Relaxed structures: TaTi2Si3C6

In TaTi2Si3C6, one Ti atom in 6 (site 2 of 2) was replaced by Sc or Bi. All runs used one cell of 36 atoms, in which the atoms and the lattice relaxed.

TaTi2Si3C6 (P3m1), relaxed in PBEsol (VASP):
{"group": "P3m1", "cell": {"a": 3.186, "c": 16.025}, "sites": [["C", "1a", 0, 0, 0.0079], ["C", "1a", 0, 0, 0.4932], ["C", "1b", "1/3", "2/3", 0.1636], ["C", "1b", "1/3", "2/3", 0.6688], ["C", "1c", "2/3", "1/3", 0.3183], ["C", "1c", "2/3", "1/3", 0.853], ["Si", "1a", 0, 0, 0.1274], ["Si", "1b", "1/3", "2/3", 0.2839], ["Si", "1c", "2/3", "1/3", 0.9713], ["Ta", "1b", "1/3", "2/3", 0.7946], ["Ti", "1a", 0, 0, 0.6197], ["Ti", "1c", "2/3", "1/3", 0.4484]]}

TaTi2Si3C6 (P3m1), relaxed in revTPSS (VASP):
{"group": "P3m1", "cell": {"a": 3.193, "c": 16.093}, "sites": [["C", "1a", 0, 0, 0.0081], ["C", "1a", 0, 0, 0.4933], ["C", "1b", "1/3", "2/3", 0.3165], ["C", "1b", "1/3", "2/3", 0.8542], ["C", "1c", "2/3", "1/3", 0.1629], ["C", "1c", "2/3", "1/3", 0.6706], ["Si", "1a", 0, 0, 0.1271], ["Si", "1b", "1/3", "2/3", 0.9719], ["Si", "1c", "2/3", "1/3", 0.2827], ["Ta", "1c", "2/3", "1/3", 0.7957], ["Ti", "1a", 0, 0, 0.62], ["Ti", "1b", "1/3", "2/3", 0.4473]]}

Sc substituting for Ti (site 2 of 2) in TaTi2Si3C6 (P3m1), 1 in 6, relaxed in PBEsol (VASP):
{"group": "P31m", "cell": {"a": 5.533, "c": 16.125}, "sites": [["C", "1a", 0, 0, 0.0081], ["C", "1a", 0, 0, 0.4814], ["C", "2b", "1/3", "2/3", 0.0084], ["C", "2b", "1/3", "2/3", 0.4946], ["C", "3c", 0, 0.333, 0.163], ["C", "3c", 0, 0.3493, 0.6733], ["C", "3c", 0, 0.6652, 0.3165], ["C", "3c", 0, 0.6664, 0.8544], ["Sc", "1a", 0, 0, 0.6153], ["Si", "1a", 0, 0, 0.127], ["Si", "2b", "1/3", "2/3", 0.1273], ["Si", "3c", 0, 0.3327, 0.2827], ["Si", "3c", 0, 0.6665, 0.9721], ["Ta", "3c", 0, 0.3339, 0.7968], ["Ti", "2b", "1/3", "2/3", 0.6213], ["Ti", "3c", 0, 0.6624, 0.4461]]}

Sc substituting for Ti (site 2 of 2) in TaTi2Si3C6 (P3m1), 1 in 6, relaxed in revTPSS (VASP):
{"group": "P31m", "cell": {"a": 5.544, "c": 16.196}, "sites": [["C", "1a", 0, 0, 0.0083], ["C", "1a", 0, 0, 0.4803], ["C", "2b", "1/3", "2/3", 0.0085], ["C", "2b", "1/3", "2/3", 0.4954], ["C", "3c", 0, 0.3329, 0.1622], ["C", "3c", 0, 0.3468, 0.6751], ["C", "3c", 0, 0.665, 0.3148], ["C", "3c", 0, 0.6671, 0.8556], ["Sc", "1a", 0, 0, 0.6145], ["Si", "1a", 0, 0, 0.1267], ["Si", "2b", "1/3", "2/3", 0.1269], ["Si", "3c", 0, 0.3327, 0.2814], ["Si", "3c", 0, 0.6666, 0.9727], ["Ta", "3c", 0, 0.3346, 0.7979], ["Ti", "2b", "1/3", "2/3", 0.6223], ["Ti", "3c", 0, 0.6612, 0.4449]]}

Bi substituting for Ti (site 2 of 2) in TaTi2Si3C6 (P3m1), 1 in 6, relaxed in PBEsol (VASP):
{"group": "P31m", "cell": {"a": 5.535, "c": 16.304}, "sites": [["Bi", "1a", 0, 0, 0.6061], ["C", "1a", 0, 0, 0.0097], ["C", "1a", 0, 0, 0.4664], ["C", "2b", "1/3", "2/3", 0.0099], ["C", "2b", "1/3", "2/3", 0.4948], ["C", "3c", 0, 0.3326, 0.1628], ["C", "3c", 0, 0.3559, 0.6775], ["C", "3c", 0, 0.6639, 0.3148], ["C", "3c", 0, 0.6677, 0.8576], ["Si", "1a", 0, 0, 0.127], ["Si", "2b", "1/3", "2/3", 0.1273], ["Si", "3c", 0, 0.3323, 0.2809], ["Si", "3c", 0, 0.6668, 0.9739], ["Ta", "3c", 0, 0.3366, 0.8009], ["Ti", "2b", "1/3", "2/3", 0.622], ["Ti", "3c", 0, 0.6521, 0.4425]]}

Bi substituting for Ti (site 2 of 2) in TaTi2Si3C6 (P3m1), 1 in 6, relaxed in revTPSS (VASP):
{"group": "P31m", "cell": {"a": 5.542, "c": 16.387}, "sites": [["Bi", "1a", 0, 0, 0.6046], ["C", "1a", 0, 0, 0.0099], ["C", "1a", 0, 0, 0.4638], ["C", "2b", "1/3", "2/3", 0.0102], ["C", "2b", "1/3", "2/3", 0.4956], ["C", "3c", 0, 0.3325, 0.1621], ["C", "3c", 0, 0.3551, 0.6796], ["C", "3c", 0, 0.6636, 0.313], ["C", "3c", 0, 0.668, 0.859], ["Si", "1a", 0, 0, 0.1267], ["Si", "2b", "1/3", "2/3", 0.1271], ["Si", "3c", 0, 0.3322, 0.2797], ["Si", "3c", 0, 0.6667, 0.9746], ["Ta", "3c", 0, 0.3367, 0.8019], ["Ti", "2b", "1/3", "2/3", 0.6227], ["Ti", "3c", 0, 0.6502, 0.4413]]}
